Relaxed structures: Ga2O3

In Ga2O3, a fraction x of the Ga atoms was replaced by Gd. Every composition used one cell of 10 atoms with 4 of these sites, and the atoms and the lattice relaxed.

GdGa3O6 (C2/m), spin-polarized, unstable to distortion according to a learned potential, relaxed in HSE06:
{"group": "C2/m", "cell": {"a": 11.103, "b": 3.37, "c": 7.043, "beta": 107.78}, "sites": [["Ga", "2a", 0, 0, 0], ["Ga", "4i", 0.2205, 0.5, 0.1757], ["Gd", "2d", 0, 0.5, 0.5], ["O", "4i", 0.0498, 0.5, 0.1934], ["O", "4i", 0.1405, 0, 0.6132], ["O", "4i", 0.1768, 0, 0.041]]}

GdGaO3 (C2/m), spin-polarized, unstable to distortion according to a learned potential, relaxed in r2SCAN:
{"group": "C2/m", "cell": {"a": 11.454, "b": 3.284, "c": 6.962, "beta": 102.83}, "sites": [["Ga", "4i", 0.1647, 0.5, 0.8608], ["Gd", "4i", 0.1225, 0, 0.3422], ["O", "4i", 0.0116, 0.5, 0.7145], ["O", "4i", 0.1627, 0, 0.0234], ["O", "4i", 0.2265, 0, 0.6633]]}

GdGaO3 (C2/m), spin-polarized, unstable to distortion according to a learned potential, relaxed in HISS:
{"group": "C2/m", "cell": {"a": 11.424, "b": 3.284, "c": 6.966, "beta": 103.46}, "sites": [["Ga", "4i", 0.1639, 0.5, 0.8629], ["Gd", "4i", 0.1235, 0, 0.3405], ["O", "4i", 0.0113, 0.5, 0.7173], ["O", "4i", 0.1644, 0, 0.0231], ["O", "4i", 0.2264, 0, 0.6625]]}

GdGaO3 (C2/m), spin-polarized, unstable to distortion according to a learned potential, relaxed in HSE06:
{"group": "C2/m", "cell": {"a": 11.48, "b": 3.303, "c": 7.015, "beta": 104.05}, "sites": [["Ga", "4i", 0.1636, 0.5, 0.8615], ["Gd", "4i", 0.1242, 0, 0.3384], ["O", "4i", 0.0091, 0.5, 0.7178], ["O", "4i", 0.1641, 0, 0.0224], ["O", "4i", 0.2252, 0, 0.6611]]}

Gd3GaO6 (Cm), spin-polarized, relaxed in r2SCAN:
{"group": "Cm", "cell": {"a": 11.931, "b": 3.465, "c": 7.446, "beta": 102.64}, "sites": [["Ga", "2a", 0.3604, 0, 0.0957], ["Gd", "2a", 0.1318, 0, 0.3444], ["Gd", "2a", 0.1514, 0.5, 0.8608], ["Gd", "2a", 0.3621, 0.5, 0.6507], ["O", "2a", 0.1964, 0, 0.065], ["O", "2a", 0.211, 0, 0.6786], ["O", "2a", 0.2528, 0.5, 0.3799], ["O", "2a", 0.3588, 0.5, 0.9711], ["O", "2a", 0.4781, 0, 0.6974], ["O", "2a", 0.4973, 0, 0.2565]]}

Gd3GaO6 (Cm), spin-polarized, relaxed in HSE06:
{"group": "Cm", "cell": {"a": 12.323, "b": 3.475, "c": 7.577, "beta": 107.06}, "sites": [["Ga", "2a", 0.3612, 0, 0.0968], ["Gd", "2a", 0.1347, 0, 0.3294], ["Gd", "2a", 0.154, 0.5, 0.8454], ["Gd", "2a", 0.3606, 0.5, 0.6625], ["O", "2a", 0.2, 0, 0.0561], ["O", "2a", 0.2071, 0, 0.6707], ["O", "2a", 0.2522, 0.5, 0.3841], ["O", "2a", 0.3571, 0.5, 0.9751], ["O", "2a", 0.4732, 0, 0.7182], ["O", "2a", 0.5, 0, 0.2618]]}
